Crystal record: KLi2VSe4 (I-42m)

This crystal was derived from KNa2VSe4 (I-42m) by replacing Na by Li.

Structure relaxed by r2SCAN in our DFT code. Relaxed separately: the hybrid HSE06 (VASP), PBEsol (our DFT code) and the machine-learned potential PET-MAD-S 1.6+D3(BJ).

Computing times, on virtual CPUs of a shared AMD EPYC server
Method | k-points | One run
r2SCAN (our DFT code) | 5×5×5 | 47 s on 1 CPU
PBEsol (our DFT code) | 5×5×5 | 26 s on 1 CPU
DD-r2SCANH (our DFT code) | 3×3×3 | 83 s on 1 CPU
HSE06 (VASP) | 3×3×3 | not given
PET-MAD-S 1.6+D3(BJ) | n/a | under 1 s on 1 CPU
PBEsol+DMFT (w2dynamics) | 6×6×6 | not given
One run is the wall time to compute the 8-atom cell from scratch, at fixed geometry with those k-points, plus any analysis of its bands, orbitals and charges, which differs between methods. One run of DD-r2SCANH (our DFT code) leaves out the run for its permittivity. Semilocal runs correct the energies, forces and stresses of HSE06 (VASP) for a coarse k-mesh, and a single run's time leaves them out. DMFT's k-points and times are for primitive cells, which can have fewer atoms, and one run covers its bands and all the iterations of its loop.

The HSE06 k-mesh is coarse, which can put its gap about 0.05 eV off.

data_KLi2VSe4
_symmetry_space_group_name_H-M 'I-42m'
_symmetry_Int_Tables_number 121
_cell_length_a 6.915
_cell_length_b 6.915
_cell_length_c 8.657
_cell_angle_alpha 90
_cell_angle_beta 90
_cell_angle_gamma 90
loop_
_atom_site_label
_atom_site_fract_x
_atom_site_fract_y
_atom_site_fract_z
Li1 0 0.5 0.25
K1 0 0 0
V1 0 0 0.5
Se1 0.1903 0.1903 0.3476

K has 8 Se at 3.30 to 3.54 Å; Li has 4 Se at 2.65 Å; V has 4 Se at 2.28 Å.

Property | Method and value
Band gap (eV) | r2SCAN gives 1.13, HSE06 gives 1.90, PBEsol gives 0.78
Formation energy (eV/atom) | r2SCAN gives −1.136, HSE06 gives −1.079, PBEsol gives −0.925, PET-MAD-S 1.6+D3(BJ) gives −1.138
Volume per atom (Å³) | r2SCAN gives 25.87, HSE06 gives 25.98, PBEsol gives 24.91, PET-MAD-S 1.6+D3(BJ) gives 24.83
Bulk modulus (GPa) | PBEsol gives 25, PET-MAD-S 1.6+D3(BJ) gives 28
Harmonic-mean electron mass (m_e) | r2SCAN gives 1.169, HSE06 gives 1.213, PBEsol gives 0.936
Harmonic-mean hole mass (m_e) | r2SCAN gives 0.95, HSE06 gives 1.19, PBEsol gives 0.67

In r2SCAN the gap is direct; the valence edge is mainly Se p; the conduction edge is mainly V d. Dynamical mean-field theory (PBEsol+DMFT in w2dynamics; U = 4.9 eV and J = 0.64 eV on V d; a static U of 3 eV on Se p) describes the paramagnet at 600 K. Such results depend on U and J, and a gap is typically 0.6 eV off. The paramagnet is an insulator, whose states are 2% V d just below the gap and 69% just above. It has a gap of about 0.9 eV and no large unscreened d moment.

At 0 K, r2SCAN finds no imaginary vibration at the zone centre.